Relaxed structures: Sb4Se3Te3

In a sheet of Sb4Se3Te3, every Sb atom was replaced by Sc, Ga or Bi. Each began in the structure of Sb4Se3Te3, and the atoms and the in-plane lattice relaxed within its symmetry.

A sheet of Sc4Se3Te3, relaxed in r2SCAN (VASP):
10
Lattice="0 -6.9034 0 3.9921 0 0 0 0 20.1482" pbc="T T F"
Te 0 -4.6 6.721
Se 1.996 -1.156 7.041
Sc 1.996 -5.791 8.336
Sc 0 -2.264 8.319
Se 0 -6.895 10.083
Se 1.996 -3.458 10.063
Sc 0 -4.598 11.793
Sc 1.996 -1.156 11.798
Te 1.996 -5.752 13.42
Te 0 -2.299 13.424

A sheet of Sc4Se3Te3, relaxed in PBE (VASP):
10
Lattice="0 -6.8937 0 3.9888 0 0 0 0 20.1482" pbc="T T F"
Te 0 -4.593 6.702
Se 1.994 -1.156 7.019
Sc 1.994 -5.783 8.336
Sc 0 -2.26 8.32
Se 0 -6.885 10.084
Se 1.994 -3.454 10.064
Sc 0 -4.591 11.792
Sc 1.994 -1.155 11.797
Te 1.994 -5.744 13.44
Te 0 -2.295 13.444

A sheet of Ga4Se3Te3, unstable to distortion according to a learned potential, relaxed in r2SCAN (VASP):
10
Lattice="0 -6.7902 0 3.9058 0 0 0 0 19.848" pbc="T T F"
Se 1.953 -0.505 6.076
Te 0 -3.985 6.85
Ga 0 -1.432 7.277
Ga 1.953 -5.586 7.927
Se 0 -6.787 9.25
Se 1.953 -3.363 10.608
Ga 0 -4.61 11.909
Ga 1.953 -1.957 12.592
Te 1.953 -6.204 12.947
Te 0 -2.917 14.053

A sheet of Ga4Se3Te3, unstable to distortion according to a learned potential, relaxed in PBE (VASP):
10
Lattice="0 -6.876 0 3.9443 0 0 0 0 19.848" pbc="T T F"
Se 1.972 -0.256 5.883
Te 0 -3.798 6.69
Ga 0 -1.211 7.09
Ga 1.972 -5.418 7.785
Se 0 -6.644 9.092
Se 1.972 -3.633 10.768
Ga 0 -4.907 12.049
Ga 1.972 -2.218 12.781
Te 1.972 -6.518 13.109
Te 0 -3.214 14.242

A sheet of Bi4Se3Te3, relaxed in r2SCAN (VASP):
10
Lattice="0 -7.4047 0 4.2754 0 0 0 0 20.8326" pbc="T T F"
Te 0 -4.943 6.759
Se 2.138 -1.23 7.035
Bi 2.138 -6.209 8.51
Bi 0 -2.439 8.544
Se 2.138 -3.694 10.404
Se 0 -0.005 10.434
Bi 0 -4.93 12.305
Bi 2.138 -1.235 12.301
Te 2.138 -6.166 14.074
Te 0 -2.47 14.08

A sheet of Bi4Se3Te3, relaxed in PBE (VASP):
10
Lattice="0 -7.446 0 4.2982 0 0 0 0 20.8326" pbc="T T F"
Te 0 -4.967 6.74
Se 2.149 -1.237 7.009
Bi 2.149 -6.243 8.505
Bi 0 -2.453 8.533
Se 2.149 -3.716 10.406
Se 0 -0.001 10.435
Bi 0 -4.96 12.31
Bi 2.149 -1.243 12.309
Te 2.149 -6.201 14.096
Te 0 -2.485 14.102

A sheet of Ga4Se3Te3, held on the lattice of Sb4Se3Te3, relaxed in r2SCAN (VASP):
10
Lattice="0 -7.2206 0 4.166 0 0 0 0 20.1124" pbc="T T F"
Se 2.083 -1.196 6.426
Te 0 -4.784 7.495
Ga 0 -2.135 7.544
Ga 2.083 -6.624 8.203
Se 0 -0.553 9.411
Se 2.083 -3.018 10.684
Ga 0 -4.237 11.865
Te 2.083 -6.04 12.54
Ga 2.083 -1.453 12.569
Te 0 -2.452 13.931

A sheet of Ga4Se3Te3, held on the lattice of Sb4Se3Te3, relaxed in PBE (VASP):
10
Lattice="0 -7.2506 0 4.19 0 0 0 0 20.1124" pbc="T T F"
Se 2.095 -1.274 6.09
Ga 0 -2.249 7.227
Te 0 -4.851 7.799
Ga 2.095 -6.806 7.963
Se 0 -0.694 9.178
Se 2.095 -2.898 10.93
Ga 0 -4.101 12.119
Te 2.095 -6.031 12.205
Ga 2.095 -1.345 12.888
Te 0 -2.378 14.268
